Relaxed structures from a DFT study of Ca on Si's site in SiO2 (P3221)

They can include metastable forms and reference structures, such as a clean host or a free molecule. Learned potentials proposed many of the starting structures, and made any amorphous part.

A periodic cell (CaO48Si23, charge +1, net moment 1 μB), relaxed in HSE06:
72
Lattice="-4.9196 -8.521 0 -9.8392 0 0 0 0 -10.8317" pbc="T T T"
Si -10.88 -1.852 -10.571
O -7.285 -6.048 -10.266
O -12.056 -5.885 -10.155
O -7.185 -2.611 -9.96
O -4.695 -1.81 -10.039
O -4.734 -6.552 -9.677
O -9.712 -6.908 -9.626
O -2.172 -2.475 -9.622
O -9.579 -1.501 -9.566
Si -6.236 -6.262 -9.113
Si -11.159 -6.551 -8.966
Si -8.397 -2.498 -8.959
Si -3.609 -2.238 -8.935
O -9.086 -3.889 -8.588
O -11.981 -7.792 -8.368
O -6.558 -7.617 -8.264
O -6.158 -5.03 -8.085
O -3.99 -3.586 -8.145
O -3.456 -1.036 -7.87
Ca -14.032 -8.223 -7.819
O -10.944 -5.486 -7.768
O -7.969 -1.779 -7.49
Si -9.897 -4.391 -7.265
Si -7.443 -8.467 -7.18
Si -4.917 -4.486 -7.194
O -6.572 -1.734 -7.143
O -4.108 -5.789 -6.652
O -10.649 -3.158 -6.56
O -1.28 -0.628 -6.36
O -8.391 -7.568 -6.272
O -8.829 -4.987 -6.227
O -12.94 -8.015 -5.888
O -5.464 -3.701 -5.916
Si -6.196 -2.301 -5.584
Si -1.21 -2.026 -5.498
Si -13.286 -6.523 -5.345
Si -8.44 -6.254 -5.329
O -2.666 -2.32 -4.914
O -11.967 -5.79 -4.804
O -7.54 -2.476 -4.766
O -6.965 -6.047 -4.739
O -5.113 -1.516 -4.654
O -10.005 -1.832 -4.308
O -4.513 -6.673 -4.149
O -9.495 -6.453 -4.138
Si -3.828 -2.117 -3.821
Si -10.966 -6.114 -3.572
Si -8.586 -2.135 -3.603
Si -5.991 -6.467 -3.531
O -4.158 -3.56 -3.169
O -6.5 -7.815 -2.826
O -11.427 -7.383 -2.708
O -10.958 -4.776 -2.67
O -8.698 -3.45 -2.682
O -8.174 -0.875 -2.703
O -3.337 -1.176 -2.603
O -5.982 -5.296 -2.432
Si -4.994 -4.141 -1.917
Si -12.35 -8.313 -1.785
Si -2.534 -0.049 -1.773
Si -9.843 -4.078 -1.741
O -5.843 -2.924 -1.309
O -8.563 -7.623 -1.097
O -13.445 -7.381 -1.039
O -10.453 -2.896 -0.854
O -9.265 -5.152 -0.731
O -4.067 -4.774 -0.749
O -6.546 -0.517 -0.635
O -1.608 -0.571 -0.531
Si -6.046 -1.937 -0.065
Si -8.742 -6.46 -0.005
Si -3.642 -6.138 -0.012

A periodic cell (CaO48Si23), relaxed in HSE06:
72
Lattice="-4.9196 -8.521 0 -9.8392 0 0 0 0 -10.8317" pbc="T T T"
Si -10.851 -1.915 -10.553
O -7.218 -6.1 -10.272
O -12.004 -5.751 -10.242
O -4.711 -1.766 -10.019
O -7.177 -2.597 -9.928
O -9.673 -6.876 -9.702
O -4.674 -6.501 -9.648
O -2.204 -2.443 -9.623
O -9.583 -1.535 -9.539
Si -11.166 -6.592 -9.09
Si -6.184 -6.288 -9.095
Si -8.392 -2.503 -8.928
Si -3.633 -2.219 -8.918
O -11.971 -7.863 -8.7
O -9.058 -3.92 -8.596
O -6.499 -7.654 -8.262
O -6.157 -5.056 -8.061
O -4.023 -3.569 -8.133
O -3.47 -1.017 -7.858
O -10.932 -5.553 -7.837
Ca -13.827 -8.159 -7.717
O -7.968 -1.823 -7.44
Si -9.932 -4.432 -7.313
Si -7.428 -8.458 -7.183
Si -4.915 -4.504 -7.164
O -6.573 -1.665 -7.109
O -10.684 -3.159 -6.665
O -4.101 -5.783 -6.607
O -8.377 -7.514 -6.321
O -1.348 -0.649 -6.303
O -8.903 -4.964 -6.197
O -5.503 -3.693 -5.916
O -13.199 -8.075 -5.666
Si -6.184 -2.272 -5.575
Si -1.233 -2.082 -5.537
Si -13.352 -6.586 -5.258
Si -8.469 -6.24 -5.333
O -2.666 -2.471 -4.94
O -11.981 -5.832 -4.81
O -7.011 -6.005 -4.718
O -7.495 -2.437 -4.706
O -5.057 -1.498 -4.687
O -10.027 -1.909 -4.346
O -9.509 -6.497 -4.142
O -4.536 -6.383 -4.016
Si -3.804 -2.156 -3.849
Si -10.985 -6.136 -3.589
Si -8.609 -2.091 -3.612
Si -6.038 -6.356 -3.486
O -4.22 -3.545 -3.147
O -6.472 -7.751 -2.813
O -11.431 -7.398 -2.704
O -10.944 -4.793 -2.683
O -8.715 -3.396 -2.673
O -3.224 -1.203 -2.684
O -8.268 -0.834 -2.675
O -6.136 -5.198 -2.37
Si -5.065 -4.101 -1.89
Si -12.393 -8.284 -1.781
Si -9.809 -4.125 -1.756
Si -2.45 -0.095 -1.805
O -5.856 -2.848 -1.289
O -8.493 -7.754 -1.055
O -13.456 -7.319 -1.043
O -9.109 -5.256 -0.901
O -4.13 -4.742 -0.742
O -10.426 -3.065 -0.729
O -1.484 -0.67 -0.625
O -6.583 -0.489 -0.642
Si -8.662 -6.511 -0.048
Si -3.614 -6.082 -0.007
Si -6.07 -1.88 -0.034

A periodic cell (CaO48Si23, charge -2), relaxed in HSE06:
72
Lattice="-4.9196 -8.521 0 -9.8392 0 0 0 0 -10.8317" pbc="T T T"
Si -13.386 -6.224 -10.799
Si -6.179 -1.987 -10.726
O -9.514 -2.07 -10.37
O -11.874 -5.965 -10.32
O -6.978 -5.926 -10.15
O -4.697 -1.717 -10.148
O -2.232 -2.555 -9.807
O -9.409 -6.737 -9.705
O -4.52 -6.552 -9.554
O -7.153 -2.552 -9.579
Si -10.945 -6.718 -9.181
Si -3.614 -2.194 -9.063
Si -8.698 -2.523 -9.03
O -11.46 -8.152 -8.908
Si -5.981 -6.316 -8.916
O -9.169 -4.038 -8.616
O -6.466 -7.712 -8.287
O -4.102 -3.501 -8.275
O -3.383 -1.01 -8.016
O -10.958 -5.731 -7.86
O -6.032 -5.13 -7.818
O -9.034 -1.615 -7.821
Si -10.03 -4.524 -7.334
Ca -7.8 -0.004 -7.22
Si -2.432 0.001 -7.222
Si -5.112 -3.996 -7.107
O -4.105 -6.901 -6.632
O -10.95 -3.388 -6.626
O -6.038 -2.787 -6.581
O -8.304 -7.508 -6.431
O -9.025 -5.019 -6.163
O -1.552 -0.808 -6.152
O -4.255 -4.484 -5.823
Si -10.9 -2.205 -5.527
O -6.537 -0.366 -5.531
Si -8.534 -6.328 -5.38
Si -3.777 -6 -5.416
Si -6.023 -1.802 -5.258
O -12.073 -5.972 -4.863
O -9.437 -1.969 -4.89
O -4.487 -1.786 -4.736
O -7.151 -5.97 -4.636
O -9.616 -6.808 -4.294
O -2.056 -2.597 -4.292
O -4.595 -6.462 -4.08
O -6.954 -2.554 -4.121
Si -11.097 -6.537 -3.718
Si -8.466 -2.295 -3.643
Si -3.49 -2.298 -3.61
Si -6.078 -6.398 -3.514
O -8.994 -3.65 -2.957
O -6.463 -7.85 -2.936
O -11.622 -7.813 -2.899
O -4.105 -3.592 -2.875
O -10.923 -5.394 -2.582
O -8.563 -1.088 -2.561
O -3.365 -1.14 -2.482
O -6.083 -5.307 -2.329
Si -9.984 -4.312 -1.878
Si -7.638 0.001 -1.805
Si -2.466 0 -1.804
Si -5.063 -4.209 -1.734
O -11.007 -3.214 -1.287
O -13.48 -7.428 -1.052
O -8.286 -7.382 -1.128
O -6.003 -3.126 -1.034
O -9.03 -4.931 -0.735
O -4.077 -4.869 -0.651
O -6.709 -0.71 -0.708
O -1.546 -0.671 -0.67
Si -11 -2.127 -0.099
Si -8.412 -6.224 0

A periodic cell (CaO48Si23, charge -1, net moment 1 μB), relaxed in HSE06:
72
Lattice="-4.9196 -8.521 0 -9.8392 0 0 0 0 -10.8317" pbc="T T T"
Si -3.631 -6.26 -10.817
Si -6.16 -2.009 -10.757
O -9.497 -2.146 -10.461
O -11.952 -6.117 -10.26
O -7.026 -5.907 -10.127
O -4.701 -1.716 -10.135
O -2.22 -2.569 -9.823
O -9.45 -6.765 -9.72
O -4.582 -6.588 -9.572
O -7.139 -2.569 -9.609
Si -10.92 -6.594 -9.128
Si -8.697 -2.554 -9.107
Si -3.599 -2.214 -9.068
Si -6.025 -6.312 -8.902
O -11.461 -8.101 -8.698
O -9.14 -4.057 -8.613
O -6.496 -7.711 -8.277
O -4.083 -3.531 -8.295
O -3.39 -1.034 -8.006
O -9.095 -1.607 -7.948
O -10.941 -5.675 -7.815
O -6.036 -5.126 -7.809
Si -9.981 -4.466 -7.293
Si -2.46 0 -7.214
Si -5.094 -3.999 -7.115
Ca -8.048 -0.112 -6.993
O -4.07 -6.817 -6.669
O -10.915 -3.34 -6.61
O -6.013 -2.773 -6.61
O -8.349 -7.5 -6.452
O -9.005 -4.997 -6.128
O -1.545 -0.771 -6.139
O -4.241 -4.441 -5.808
O -6.444 -0.348 -5.621
Si -10.891 -2.163 -5.502
Si -8.53 -6.334 -5.371
Si -3.762 -5.954 -5.413
Si -5.966 -1.796 -5.288
O -12.062 -5.971 -4.855
O -9.402 -1.901 -4.91
O -7.133 -5.993 -4.65
O -4.447 -1.781 -4.736
O -9.607 -6.811 -4.282
O -2.017 -2.575 -4.263
O -6.939 -2.507 -4.159
O -4.586 -6.477 -4.102
Si -11.09 -6.549 -3.71
Si -8.448 -2.295 -3.652
Si -3.465 -2.298 -3.597
Si -6.066 -6.415 -3.523
O -9.004 -3.659 -2.999
O -6.462 -7.862 -2.938
O -11.617 -7.844 -2.908
O -4.072 -3.617 -2.897
O -10.927 -5.422 -2.561
O -3.371 -1.153 -2.455
O -8.531 -1.126 -2.532
O -6.064 -5.322 -2.335
Si -9.994 -4.308 -1.904
Si -5.042 -4.215 -1.762
Si -7.628 -0.012 -1.797
Si -2.464 -0.004 -1.8
O -11.04 -3.219 -1.333
O -13.507 -7.439 -1.086
O -8.293 -7.385 -1.126
O -5.977 -3.096 -1.099
O -9.063 -4.928 -0.732
O -1.54 -0.668 -0.664
O -4.077 -4.869 -0.642
O -6.721 -0.667 -0.628
Si -11.005 -2.141 -0.136
Si -8.43 -6.223 -0.015

A periodic cell (CaO48Si23, charge -1, net moment 1 μB), relaxed in HSE06:
72
Lattice="-4.9196 -8.521 0 -9.8392 0 0 0 0 -10.8317" pbc="T T T"
Si -13.442 -6.265 -10.806
Si -6.154 -1.998 -10.741
O -9.493 -2.141 -10.46
O -11.926 -6.129 -10.247
O -6.99 -5.922 -10.15
O -4.693 -1.718 -10.121
O -2.209 -2.564 -9.812
O -9.417 -6.749 -9.704
O -4.55 -6.625 -9.56
O -7.142 -2.549 -9.596
Si -10.892 -6.613 -9.111
Si -8.703 -2.561 -9.103
Si -3.592 -2.219 -9.056
Si -6.006 -6.335 -8.914
O -11.39 -8.118 -8.662
O -9.142 -4.066 -8.616
O -6.492 -7.732 -8.295
O -4.067 -3.547 -8.293
O -3.392 -1.046 -7.984
O -9.118 -1.632 -7.935
O -10.934 -5.682 -7.804
O -6.017 -5.146 -7.825
Si -9.978 -4.467 -7.288
Si -2.456 -0.002 -7.214
Si -5.08 -4.023 -7.119
Ca -8.057 -0.07 -7.073
O -4.14 -6.844 -6.593
O -10.918 -3.35 -6.598
O -6.016 -2.811 -6.617
O -8.326 -7.482 -6.458
O -8.986 -4.984 -6.129
O -1.549 -0.772 -6.134
O -4.224 -4.449 -5.808
O -6.43 -0.354 -5.727
Si -10.903 -2.166 -5.498
Si -8.513 -6.322 -5.372
Si -3.767 -5.958 -5.372
Si -5.975 -1.8 -5.33
O -9.426 -1.891 -4.89
O -12.057 -5.979 -4.849
O -4.468 -1.778 -4.744
O -7.12 -5.983 -4.638
O -9.598 -6.807 -4.293
O -2.04 -2.58 -4.267
O -6.956 -2.463 -4.184
O -4.571 -6.438 -4.037
Si -11.077 -6.552 -3.707
Si -8.458 -2.284 -3.649
Si -3.488 -2.298 -3.602
Si -6.067 -6.402 -3.496
O -8.998 -3.657 -2.998
O -11.604 -7.864 -2.931
O -6.462 -7.856 -2.93
O -4.085 -3.613 -2.882
O -10.91 -5.436 -2.549
O -8.525 -1.131 -2.512
O -3.385 -1.143 -2.47
O -6.085 -5.312 -2.306
Si -9.982 -4.311 -1.899
Si -7.61 -0.011 -1.798
Si -2.474 -0.005 -1.803
Si -5.046 -4.215 -1.738
O -11.035 -3.228 -1.325
O -13.478 -7.425 -1.094
O -8.302 -7.387 -1.126
O -5.975 -3.091 -1.078
O -9.042 -4.922 -0.729
O -1.549 -0.675 -0.67
O -4.079 -4.874 -0.62
O -6.702 -0.654 -0.622
Si -11.003 -2.142 -0.133
Si -8.413 -6.22 -0.016

A periodic cell (CaO48Si23, charge +2), relaxed in HSE06:
72
Lattice="-4.9196 -8.521 0 -9.8392 0 0 0 0 -10.8317" pbc="T T T"
Si -8.97 -6.431 -10.459
O -4.713 -2.04 -10.358
O -5.277 -6.693 -10.208
O -9.515 -1.674 -10.151
O -7.152 -2.843 -9.722
O -2.144 -2.31 -9.741
O -10.274 -7.021 -9.596
O -12.673 -6.05 -9.624
O -7.773 -6.243 -9.377
Si -3.639 -2.207 -9.185
Si -8.425 -2.144 -9.088
Si -6.259 -6.531 -8.953
Si -11.434 -6.274 -8.649
O -3.998 -3.529 -8.366
O -7.909 -0.674 -8.377
O -10.611 -4.947 -8.277
O -3.628 -0.947 -8.157
O -6.282 -7.939 -8.063
O -5.724 -5.441 -7.905
O -9.07 -2.866 -7.791
O -6.679 -0.819 -7.67
Si -4.9 -4.228 -7.255
Si -2.632 -0.097 -7.254
O -12.266 -6.687 -7.174
Si -9.86 -4.139 -7.136
O -5.926 -3.21 -6.551
O -8.449 -7.563 -6.468
Ca -9.348 -0.255 -6.548
O -7.032 -0.895 -6.288
O -8.85 -4.99 -6.235
O -11.045 -3.567 -6.212
O -1.721 -0.991 -6.206
O -3.889 -4.729 -6.103
Si -12.958 -6.087 -5.775
Si -8.415 -6.321 -5.433
Si -6.189 -2.118 -5.428
Si -1.391 -2.3 -5.275
O -4.404 -7 -5.038
O -6.883 -6.143 -4.965
O -9.754 -1.903 -4.699
O -4.859 -1.586 -4.704
O -11.866 -5.99 -4.64
O -7.261 -2.554 -4.334
O -9.397 -6.642 -4.201
O -2.477 -2.552 -4.168
Si -5.658 -6.435 -3.972
Si -10.851 -6.527 -3.504
Si -8.64 -2.305 -3.539
Si -3.765 -1.826 -3.515
O -5.143 -5.077 -3.29
O -11.386 -7.92 -2.883
O -3.318 -0.437 -2.87
O -6.211 -7.367 -2.759
O -8.95 -3.645 -2.713
O -8.56 -0.975 -2.651
O -4.247 -2.822 -2.375
O -10.825 -5.438 -2.331
Si -4.857 -4.238 -1.938
Si -7.325 -8.142 -1.817
Si -7.459 -0.125 -1.822
Si -9.956 -4.306 -1.604
O -10.883 -3.087 -1.128
O -3.883 -5.077 -0.976
O -6.139 -3.794 -1.049
O -13.148 -7.607 -0.884
O -8.363 -7.314 -0.867
O -6.654 -1.166 -0.913
O -1.555 -0.561 -0.826
O -9.282 -4.978 -0.292
Si -6.148 -2.46 -0.127
Si -1.114 -1.894 -0.065
Si -3.819 -6.365 -0.018

A periodic cell (CaO48Si23, charge +4), relaxed in DD-RSH-CAM:
72
Lattice="-4.9196 -8.521 0 -9.8392 0 0 0 0 -10.8317" pbc="T T T"
Si -8.573 -6.323 -10.728
O -9.731 -2.21 -10.441
O -7.234 -2.874 -10.243
O -4.819 -6.672 -10.05
O -12.192 -5.989 -9.987
Si -8.714 -3.34 -10.009
O -7.278 -5.925 -9.928
O -4.939 -1.657 -9.922
O -9.736 -6.858 -9.794
O -2.401 -2.327 -9.649
Si -6.026 -6.452 -9.067
Si -11.099 -6.578 -9.038
Si -3.779 -2.056 -8.91
O -9.083 -3.925 -8.6
O -11.44 -8.096 -8.408
O -6.464 -7.848 -8.444
O -4.175 -3.349 -8.095
O -5.665 -5.468 -7.872
O -12.692 -8.336 -7.8
O -3.605 -0.829 -7.825
O -10.784 -5.708 -7.728
Si -7.278 -8.465 -7.259
Si -9.907 -4.401 -7.316
O -7.712 -1.04 -7.344
Si -5.024 -4.242 -7.112
O -10.827 -3.285 -6.675
O -6.218 -3.385 -6.468
Ca -10.186 -8.217 -6.43
O -8.098 -7.354 -6.384
O -1.44 -0.761 -6.289
O -8.845 -4.861 -6.221
O -7.099 -0.941 -6.081
O -4.071 -4.654 -5.886
Si -11.034 -2.154 -5.57
Si -8.419 -6.117 -5.379
Si -6.446 -2.309 -5.361
O -5.022 -1.717 -4.819
O -2.508 -2.479 -4.695
O -9.765 -6.685 -4.629
O -9.791 -2.019 -4.613
O -7.224 -5.808 -4.428
Si -3.734 -5.128 -4.435
O -12.063 -5.524 -4.224
O -7.333 -2.699 -4.141
O -4.694 -6.283 -3.955
Si -3.789 -2.145 -3.85
Si -10.941 -6.436 -3.524
Si -8.717 -2.232 -3.476
Si -6.176 -6.325 -3.348
O -4.165 -3.775 -3.331
O -11.456 -7.868 -3.087
O -6.595 -7.773 -2.881
O -3.565 -1.054 -2.722
O -8.505 -0.936 -2.603
O -9.139 -3.438 -2.536
O -10.431 -5.659 -2.235
O -6.128 -5.216 -2.189
Si -12.417 -8.444 -1.917
Si -2.649 -0.003 -1.871
Si -4.987 -4.178 -1.835
Si -10.074 -4.265 -1.603
O -5.529 -2.788 -1.372
O -13.189 -7.214 -1.286
O -8.374 -7.34 -1.1
O -11.32 -3.455 -1.058
O -3.945 -4.784 -0.827
O -1.809 -0.846 -0.832
O -6.68 -0.619 -0.736
O -9.084 -4.694 -0.277
Si -3.62 -6.186 -0.118
Si -1.434 -2.175 -0.064
Si -6.108 -1.961 -0.122

A periodic cell (CaO48Si23, charge +3, net moment 1 μB), relaxed in DD-RSH-CAM:
72
Lattice="-4.9196 -8.521 0 -9.8392 0 0 0 0 -10.8317" pbc="T T T"
Si -8.471 -6.251 -10.792
O -9.698 -2.216 -10.379
O -7.183 -2.876 -10.197
O -4.787 -6.614 -9.952
O -12.162 -5.87 -10.042
Si -8.662 -3.342 -9.985
O -4.88 -1.663 -9.978
O -9.68 -6.739 -9.908
O -7.213 -5.868 -9.93
O -2.385 -2.386 -9.627
Si -11.042 -6.491 -9.149
Si -6.023 -6.422 -8.993
Si -3.78 -2.091 -8.914
O -11.359 -8.046 -8.7
O -9.034 -3.985 -8.599
O -6.533 -7.811 -8.405
O -8.755 -0.041 -8.261
O -4.226 -3.378 -8.118
O -3.631 -0.859 -7.862
O -10.772 -5.692 -7.777
O -5.69 -5.468 -7.771
O -8.882 -1.052 -7.707
Si -9.886 -4.403 -7.309
Si -7.361 -8.479 -7.244
Si -5.013 -4.229 -7.035
O -10.792 -3.253 -6.71
Ca -10.463 -8.135 -6.54
O -8.217 -7.384 -6.413
O -6.132 -3.42 -6.273
O -1.529 -0.767 -6.253
O -8.89 -4.891 -6.172
O -3.929 -4.667 -5.915
O -6.967 -0.938 -5.916
Si -10.959 -2.142 -5.565
Si -8.467 -6.18 -5.367
Si -6.359 -2.192 -5.269
O -9.642 -1.976 -4.719
O -4.847 -1.764 -4.733
O -9.778 -6.721 -4.572
O -2.326 -2.541 -4.568
O -7.234 -5.935 -4.445
Si -3.682 -5.123 -4.437
O -12.03 -5.543 -4.173
O -4.675 -6.27 -4.003
O -7.197 -2.714 -4.013
Si -3.652 -2.172 -3.794
Si -10.926 -6.457 -3.463
Si -8.625 -2.214 -3.527
Si -6.141 -6.36 -3.379
O -4.091 -3.812 -3.297
O -11.458 -7.857 -2.984
O -6.455 -7.818 -2.851
O -9.183 -3.422 -2.639
O -3.422 -1.104 -2.633
O -8.525 -0.941 -2.581
O -10.403 -5.657 -2.185
O -6.118 -5.23 -2.235
Si -12.452 -8.454 -1.872
Si -4.994 -4.178 -1.862
Si -2.531 -0.009 -1.833
Si -10.039 -4.231 -1.634
O -5.556 -2.8 -1.391
O -13.244 -7.24 -1.217
O -8.25 -7.296 -1.133
O -11.27 -3.426 -1.041
O -3.979 -4.781 -0.825
O -1.729 -0.8 -0.721
O -6.709 -0.636 -0.702
O -8.984 -4.624 -0.337
Si -3.632 -6.157 -0.089
Si -6.09 -1.969 -0.125
Si -1.395 -2.174 -0.014

A periodic cell (CaO48Si23, charge +2), relaxed in DD-RSH-CAM:
72
Lattice="-4.9196 -8.521 0 -9.8392 0 0 0 0 -10.8317" pbc="T T T"
Si -8.814 -6.56 -10.773
Si -3.733 -6.246 -10.805
Si -10.816 -1.948 -10.567
O -4.644 -1.886 -10.199
O -7.519 -6.056 -9.992
O -12.286 -5.933 -9.922
O -7.113 -2.588 -9.881
O -4.92 -6.654 -9.762
O -9.962 -6.93 -9.669
O -2.145 -2.369 -9.581
O -9.533 -1.575 -9.544
Si -6.294 -6.199 -9.052
Si -3.605 -2.089 -9.015
Si -8.323 -2.504 -8.909
Si -11.243 -6.418 -8.839
O -8.963 -3.867 -8.445
O -6.032 -4.892 -8.209
O -4.021 -3.285 -8.061
O -3.501 -0.766 -8.124
O -12.289 -7.447 -7.963
O -6.55 -7.435 -8.038
Ca -14.309 -8.402 -7.838
O -10.862 -5.396 -7.714
O -7.947 -1.704 -7.477
Si -7.532 -8.401 -7.174
Si -9.802 -4.351 -7.166
Si -4.918 -4.29 -7.239
O -6.622 -1.542 -7.031
O -3.988 -5.479 -6.714
O -12.464 -7.584 -6.569
O -10.58 -3.142 -6.504
O -1.416 -0.699 -6.434
O -8.505 -7.613 -6.224
O -8.834 -5.034 -6.123
O -5.638 -3.66 -5.98
Si -13.198 -6.389 -5.589
Si -6.25 -2.264 -5.54
Si -1.258 -2.03 -5.499
Si -8.492 -6.326 -5.262
O -2.684 -2.345 -4.91
O -4.536 -6.978 -4.662
O -7.007 -6.223 -4.735
O -12.028 -5.845 -4.701
O -7.573 -2.391 -4.701
O -5.111 -1.559 -4.648
O -10.035 -1.756 -4.361
O -9.562 -6.493 -4.104
Si -3.797 -2.024 -3.807
Si -5.838 -6.602 -3.731
Si -8.678 -2.112 -3.587
Si -11.007 -6.177 -3.506
O -4.036 -3.358 -2.982
O -5.575 -5.341 -2.82
O -6.317 -7.757 -2.744
O -11.474 -7.445 -2.678
O -8.851 -3.414 -2.684
O -3.265 -0.959 -2.75
O -8.28 -0.867 -2.689
O -10.986 -4.862 -2.609
Si -4.889 -4.215 -1.958
Si -12.35 -8.412 -1.772
Si -2.387 -0.042 -1.778
Si -9.854 -4.188 -1.712
O -5.92 -3.243 -1.228
O -8.37 -7.751 -0.895
O -13.339 -7.523 -0.882
O -9.2 -5.349 -0.869
O -4.049 -4.938 -0.801
O -6.506 -0.739 -0.785
O -1.436 -0.76 -0.683
O -10.41 -3.161 -0.641
Si -6.026 -2.101 -0.128

A periodic cell (CaO48Si23, charge +1, net moment 1 μB), relaxed in DD-RSH-CAM:
72
Lattice="-4.9196 -8.521 0 -9.8392 0 0 0 0 -10.8317" pbc="T T T"
Si -10.808 -2.028 -10.567
O -7.24 -6.144 -10.203
O -12.048 -5.751 -10.241
O -4.691 -1.788 -10.048
O -9.723 -6.783 -9.764
O -7.132 -2.568 -9.844
O -4.681 -6.489 -9.694
O -2.187 -2.459 -9.647
O -9.561 -1.585 -9.552
Si -11.17 -6.513 -9.104
Si -6.154 -6.238 -9.096
Si -3.59 -2.148 -8.961
Si -8.367 -2.502 -8.892
O -11.951 -7.759 -8.632
O -9.022 -3.879 -8.507
O -6.393 -7.537 -8.161
O -6.067 -4.965 -8.155
O -4.003 -3.404 -8.059
Ca -13.881 -8.182 -7.965
O -3.37 -0.875 -8.03
O -10.935 -5.471 -7.888
O -7.989 -1.761 -7.432
Si -9.919 -4.431 -7.288
Si -7.356 -8.434 -7.207
Si -4.923 -4.375 -7.204
O -6.655 -1.548 -7.025
O -4.091 -5.621 -6.59
O -10.659 -3.222 -6.559
O -1.314 -0.717 -6.39
O -8.291 -7.573 -6.278
O -8.928 -5.073 -6.226
O -5.627 -3.661 -5.98
O -13.193 -7.936 -5.727
Si -6.226 -2.247 -5.555
Si -1.221 -2.085 -5.53
Si -13.44 -6.358 -5.255
Si -8.529 -6.312 -5.332
O -2.643 -2.414 -4.906
O -12.073 -5.823 -4.699
O -7.498 -2.371 -4.651
O -5.052 -1.53 -4.721
O -7.16 -6.018 -4.599
O -9.999 -1.83 -4.382
O -9.648 -6.598 -4.245
O -4.701 -6.539 -4.154
Si -3.808 -2.123 -3.856
Si -8.642 -2.087 -3.586
Si -6.132 -6.386 -3.457
Si -11.015 -6.196 -3.543
O -4.239 -3.489 -3.146
O -6.504 -7.734 -2.718
O -11.477 -7.451 -2.695
O -8.8 -3.381 -2.684
O -3.26 -1.161 -2.707
O -8.301 -0.842 -2.659
O -10.896 -4.891 -2.635
O -6.06 -5.195 -2.423
Si -5.042 -4.099 -1.904
Si -12.405 -8.339 -1.755
Si -2.436 -0.164 -1.769
Si -9.76 -4.214 -1.735
O -5.862 -2.935 -1.218
O -13.421 -7.362 -1.004
O -8.954 -5.37 -1.037
O -8.414 -7.874 -0.906
O -4.095 -4.791 -0.823
O -1.423 -0.863 -0.727
O -6.609 -0.576 -0.654
O -10.334 -3.252 -0.608
Si -8.633 -6.554 -0.047
Si -3.616 -6.091 -0.042
Si -6.057 -1.923 -0.015

A periodic cell (CaO48Si23), relaxed in DD-RSH-CAM:
72
Lattice="-4.9196 -8.521 0 -9.8392 0 0 0 0 -10.8317" pbc="T T T"
Si -6.093 -1.905 -10.824
Si -10.865 -2.015 -10.59
O -12.055 -5.737 -10.268
O -7.225 -6.122 -10.171
O -4.761 -1.77 -9.969
O -7.224 -2.543 -9.886
O -9.711 -6.764 -9.796
O -4.674 -6.518 -9.691
O -2.26 -2.462 -9.699
O -9.642 -1.593 -9.556
Si -11.171 -6.529 -9.151
Si -6.133 -6.278 -9.07
Si -8.435 -2.479 -8.903
Si -3.629 -2.179 -8.935
O -11.93 -7.804 -8.746
O -9.043 -3.874 -8.499
O -6.403 -7.596 -8.178
O -6.044 -5.03 -8.101
O -4.012 -3.454 -8.055
O -3.377 -0.934 -7.979
O -10.941 -5.498 -7.918
Ca -13.769 -8.103 -7.737
O -8.003 -1.745 -7.463
Si -9.938 -4.459 -7.292
Si -7.346 -8.473 -7.198
Si -4.888 -4.441 -7.154
O -6.657 -1.653 -7.089
O -4.057 -5.667 -6.559
O -10.683 -3.266 -6.54
O -1.317 -0.756 -6.375
O -8.28 -7.6 -6.278
O -8.93 -5.107 -6.251
O -5.591 -3.677 -5.957
O -13.225 -7.981 -5.686
Si -6.241 -2.269 -5.584
Si -1.229 -2.114 -5.515
Si -8.505 -6.33 -5.342
Si -13.392 -6.52 -5.236
O -2.657 -2.42 -4.89
O -12.055 -5.821 -4.687
O -7.514 -2.42 -4.687
O -5.075 -1.532 -4.742
O -7.122 -6.026 -4.644
O -10.018 -1.88 -4.357
O -9.606 -6.596 -4.236
O -4.635 -6.364 -4.063
Si -3.832 -2.101 -3.86
Si -10.993 -6.174 -3.567
Si -8.622 -2.054 -3.612
Si -6.094 -6.333 -3.475
O -4.25 -3.444 -3.103
O -6.475 -7.698 -2.741
O -10.825 -4.855 -2.676
O -3.293 -1.086 -2.749
O -8.242 -0.804 -2.713
O -11.422 -7.395 -2.648
O -8.75 -3.308 -2.642
O -6.147 -5.134 -2.432
Si -5.072 -4.096 -1.898
Si -12.371 -8.316 -1.776
Si -2.439 -0.114 -1.81
Si -9.736 -4.164 -1.745
O -5.847 -2.931 -1.168
O -13.417 -7.387 -1.007
O -8.924 -5.284 -0.998
O -8.391 -7.797 -0.943
O -4.14 -4.84 -0.839
O -1.463 -0.851 -0.758
O -6.575 -0.563 -0.684
O -10.391 -3.232 -0.64
Si -8.606 -6.499 -0.053
Si -3.627 -6.119 -0.046
